Relaxed structures: Cs3KS2

In Cs3KS2, one S atom in 8 was replaced by O, Se or Bi. All runs used one cell of 24 atoms, in which the atoms and the lattice relaxed.

Cs3KS2 (P-4m2), relaxed in r2SCAN+D4:
{"group": "P-4m2", "cell": {"a": 5.642, "c": 7.971}, "sites": [["Cs", "1a", 0, 0, 0], ["Cs", "1b", 0.5, 0.5, 0], ["Cs", "1c", 0.5, 0.5, 0.5], ["K", "1d", 0, 0, 0.5], ["S", "2g", 0, 0.5, 0.261]]}

O substituting for S in Cs3KS2 (P-4m2), 1 in 8, relaxed in HSE06:
{"group": "Imm2", "cell": {"a": 10.752, "b": 11.735, "c": 15.923}, "sites": [["Cs", "4c", 0.1968, 0.5, 0.2312], ["Cs", "4c", 0.2207, 0.5, 0.7469], ["Cs", "4c", 0.2348, 0, 0.9858], ["Cs", "4c", 0.2404, 0.5, 0.9939], ["Cs", "4d", 0, 0.249, 0.51], ["Cs", "4d", 0, 0.27, 0.0215], ["K", "4d", 0, 0.1986, 0.2725], ["K", "4d", 0, 0.2098, 0.7648], ["O", "2b", 0, 0.5, 0.0945], ["S", "2a", 0, 0, 0.1397], ["S", "2a", 0, 0, 0.6372], ["S", "2b", 0, 0.5, 0.6066], ["S", "8e", 0.2497, 0.2503, 0.8672]]}

O substituting for S in Cs3KS2 (P-4m2), 1 in 8, relaxed in PBEsol:
{"group": "Imm2", "cell": {"a": 10.596, "b": 11.469, "c": 15.629}, "sites": [["Cs", "4c", 0.2, 0.5, 0.2329], ["Cs", "4c", 0.225, 0.5, 0.7491], ["Cs", "4c", 0.2357, 0, 0.9873], ["Cs", "4c", 0.2404, 0.5, 0.9954], ["Cs", "4d", 0, 0.2486, 0.5088], ["Cs", "4d", 0, 0.2684, 0.0192], ["K", "4d", 0, 0.2037, 0.2696], ["K", "4d", 0, 0.2163, 0.7613], ["O", "2b", 0, 0.5, 0.0961], ["S", "2a", 0, 0, 0.1383], ["S", "2a", 0, 0, 0.6365], ["S", "2b", 0, 0.5, 0.6109], ["S", "8e", 0.2497, 0.2496, 0.8677]]}

O substituting for S in Cs3KS2 (P-4m2), 1 in 8, relaxed in r2SCAN:
{"group": "Imm2", "cell": {"a": 10.727, "b": 11.711, "c": 15.882}, "sites": [["Cs", "4c", 0.198, 0.5, 0.2334], ["Cs", "4c", 0.2233, 0.5, 0.7495], ["Cs", "4c", 0.2349, 0, 0.9866], ["Cs", "4c", 0.2394, 0.5, 0.9957], ["Cs", "4d", 0, 0.2481, 0.5092], ["Cs", "4d", 0, 0.2677, 0.02], ["K", "4d", 0, 0.2027, 0.2699], ["K", "4d", 0, 0.2156, 0.7612], ["O", "2b", 0, 0.5, 0.0947], ["S", "2a", 0, 0, 0.1398], ["S", "2a", 0, 0, 0.638], ["S", "2b", 0, 0.5, 0.6093], ["S", "8e", 0.2496, 0.2494, 0.8668]]}

O substituting for S in Cs3KS2 (P-4m2), 1 in 8, relaxed in r2SCAN+D4:
{"group": "Imm2", "cell": {"a": 10.689, "b": 11.663, "c": 15.818}, "sites": [["Cs", "4c", 0.1982, 0, 0.7662], ["Cs", "4c", 0.224, 0, 0.2499], ["Cs", "4c", 0.235, 0.5, 0.0133], ["Cs", "4c", 0.2398, 0, 0.004], ["Cs", "4d", 0, 0.2326, 0.9802], ["Cs", "4d", 0, 0.252, 0.4909], ["K", "4d", 0, 0.2828, 0.2397], ["K", "4d", 0, 0.2958, 0.7311], ["O", "2a", 0, 0, 0.9045], ["S", "2a", 0, 0, 0.3899], ["S", "2b", 0, 0.5, 0.3619], ["S", "2b", 0, 0.5, 0.8604], ["S", "8e", 0.2495, 0.2507, 0.1332]]}

Se substituting for S in Cs3KS2 (P-4m2), 1 in 8, relaxed in HSE06:
{"group": "Imm2", "cell": {"a": 11.372, "b": 11.392, "c": 16.088}, "sites": [["Cs", "4c", 0.2464, 0, 0.2523], ["Cs", "4c", 0.2495, 0.5, 0.2501], ["Cs", "4d", 0, 0.2443, 0.4976], ["Cs", "4d", 0, 0.2464, 0.7517], ["Cs", "4d", 0, 0.2498, 0.0002], ["Cs", "4d", 0, 0.2509, 0.2494], ["K", "4c", 0.247, 0, 0.9985], ["K", "4c", 0.2478, 0.5, 0.0008], ["S", "2a", 0, 0, 0.1199], ["S", "2a", 0, 0, 0.6207], ["S", "2b", 0, 0.5, 0.1196], ["S", "8e", 0.2496, 0.2498, 0.8799], ["Se", "2b", 0, 0.5, 0.6188]]}

Se substituting for S in Cs3KS2 (P-4m2), 1 in 8, relaxed in PBEsol:
{"group": "Imm2", "cell": {"a": 11.177, "b": 11.191, "c": 15.804}, "sites": [["Cs", "4c", 0.2463, 0, 0.2522], ["Cs", "4c", 0.2494, 0.5, 0.2501], ["Cs", "4d", 0, 0.2444, 0.4976], ["Cs", "4d", 0, 0.2462, 0.7518], ["Cs", "4d", 0, 0.25, 0.0003], ["Cs", "4d", 0, 0.2508, 0.2495], ["K", "4c", 0.2468, 0, 0.9983], ["K", "4c", 0.2481, 0.5, 0.0008], ["S", "2a", 0, 0, 0.1201], ["S", "2a", 0, 0, 0.6209], ["S", "2b", 0, 0.5, 0.12], ["S", "8e", 0.2496, 0.2498, 0.8798], ["Se", "2b", 0, 0.5, 0.6191]]}

Se substituting for S in Cs3KS2 (P-4m2), 1 in 8, relaxed in r2SCAN:
{"group": "Imm2", "cell": {"a": 11.366, "b": 11.384, "c": 16.071}, "sites": [["Cs", "4c", 0.2464, 0, 0.2522], ["Cs", "4c", 0.2494, 0.5, 0.2501], ["Cs", "4d", 0, 0.2442, 0.4976], ["Cs", "4d", 0, 0.2464, 0.7517], ["Cs", "4d", 0, 0.2499, 0.0003], ["Cs", "4d", 0, 0.2508, 0.2495], ["K", "4c", 0.2467, 0, 0.9983], ["K", "4c", 0.248, 0.5, 0.0008], ["S", "2a", 0, 0, 0.1196], ["S", "2a", 0, 0, 0.6205], ["S", "2b", 0, 0.5, 0.1194], ["S", "8e", 0.2495, 0.2498, 0.8803], ["Se", "2b", 0, 0.5, 0.6183]]}

Se substituting for S in Cs3KS2 (P-4m2), 1 in 8, relaxed in r2SCAN+D4:
{"group": "Imm2", "cell": {"a": 11.325, "b": 11.344, "c": 16.013}, "sites": [["Cs", "4c", 0.2464, 0, 0.2522], ["Cs", "4c", 0.2495, 0.5, 0.2502], ["Cs", "4d", 0, 0.2441, 0.4976], ["Cs", "4d", 0, 0.2465, 0.7517], ["Cs", "4d", 0, 0.25, 0.0003], ["Cs", "4d", 0, 0.2508, 0.2495], ["K", "4c", 0.2465, 0, 0.9982], ["K", "4c", 0.2481, 0.5, 0.0008], ["S", "2a", 0, 0, 0.1195], ["S", "2a", 0, 0, 0.6204], ["S", "2b", 0, 0.5, 0.1194], ["S", "8e", 0.2495, 0.2498, 0.8804], ["Se", "2b", 0, 0.5, 0.6182]]}

Bi substituting for S in Cs3KS2 (P-4m2), 1 in 8, spin-polarized, relaxed in HSE06:
{"group": "Imm2", "cell": {"a": 11.447, "b": 11.556, "c": 16.323}, "sites": [["Bi", "2b", 0, 0.5, 0.1345], ["Cs", "4c", 0.2333, 0, 0.7592], ["Cs", "4c", 0.2402, 0, 0.4911], ["Cs", "4c", 0.2462, 0.5, 0.5019], ["Cs", "4c", 0.2497, 0.5, 0.7487], ["Cs", "4d", 0, 0.2338, 0.992], ["Cs", "4d", 0, 0.2511, 0.5006], ["K", "4d", 0, 0.235, 0.2572], ["K", "4d", 0, 0.2574, 0.7481], ["S", "2a", 0, 0, 0.1307], ["S", "2a", 0, 0, 0.6274], ["S", "2b", 0, 0.5, 0.6301], ["S", "8e", 0.2498, 0.2483, 0.3699]]}

Bi substituting for S in Cs3KS2 (P-4m2), 1 in 8, spin-polarized, relaxed in PBEsol:
{"group": "Imm2", "cell": {"a": 11.249, "b": 11.338, "c": 16.034}, "sites": [["Bi", "2b", 0, 0.5, 0.134], ["Cs", "4c", 0.2345, 0, 0.7593], ["Cs", "4c", 0.2401, 0, 0.4913], ["Cs", "4c", 0.2465, 0.5, 0.5017], ["Cs", "4c", 0.2489, 0.5, 0.7486], ["Cs", "4d", 0, 0.233, 0.9917], ["Cs", "4d", 0, 0.2511, 0.5008], ["K", "4d", 0, 0.2337, 0.2575], ["K", "4d", 0, 0.2555, 0.7478], ["S", "2a", 0, 0, 0.1307], ["S", "2a", 0, 0, 0.6278], ["S", "2b", 0, 0.5, 0.6295], ["S", "8e", 0.2494, 0.2484, 0.3701]]}

Bi substituting for S in Cs3KS2 (P-4m2), 1 in 8, spin-polarized, relaxed in r2SCAN:
{"group": "Imm2", "cell": {"a": 11.44, "b": 11.544, "c": 16.299}, "sites": [["Bi", "2b", 0, 0.5, 0.1354], ["Cs", "4c", 0.233, 0, 0.7593], ["Cs", "4c", 0.2401, 0, 0.4913], ["Cs", "4c", 0.2463, 0.5, 0.5015], ["Cs", "4c", 0.2491, 0.5, 0.7486], ["Cs", "4d", 0, 0.2332, 0.9917], ["Cs", "4d", 0, 0.2513, 0.5005], ["K", "4d", 0, 0.2331, 0.2579], ["K", "4d", 0, 0.2567, 0.748], ["S", "2a", 0, 0, 0.1312], ["S", "2a", 0, 0, 0.6276], ["S", "2b", 0, 0.5, 0.6301], ["S", "8e", 0.2497, 0.2482, 0.3695]]}

Bi substituting for S in Cs3KS2 (P-4m2), 1 in 8, spin-polarized, relaxed in r2SCAN+D4:
{"group": "Imm2", "cell": {"a": 11.399, "b": 11.503, "c": 16.24}, "sites": [["Bi", "2b", 0, 0.5, 0.1358], ["Cs", "4c", 0.2328, 0, 0.7594], ["Cs", "4c", 0.2402, 0, 0.4914], ["Cs", "4c", 0.2462, 0.5, 0.5016], ["Cs", "4c", 0.2491, 0.5, 0.7487], ["Cs", "4d", 0, 0.2331, 0.9916], ["Cs", "4d", 0, 0.2513, 0.5004], ["K", "4d", 0, 0.2328, 0.258], ["K", "4d", 0, 0.2567, 0.7478], ["S", "2a", 0, 0, 0.1312], ["S", "2a", 0, 0, 0.6276], ["S", "2b", 0, 0.5, 0.6301], ["S", "8e", 0.2496, 0.2481, 0.3694]]}
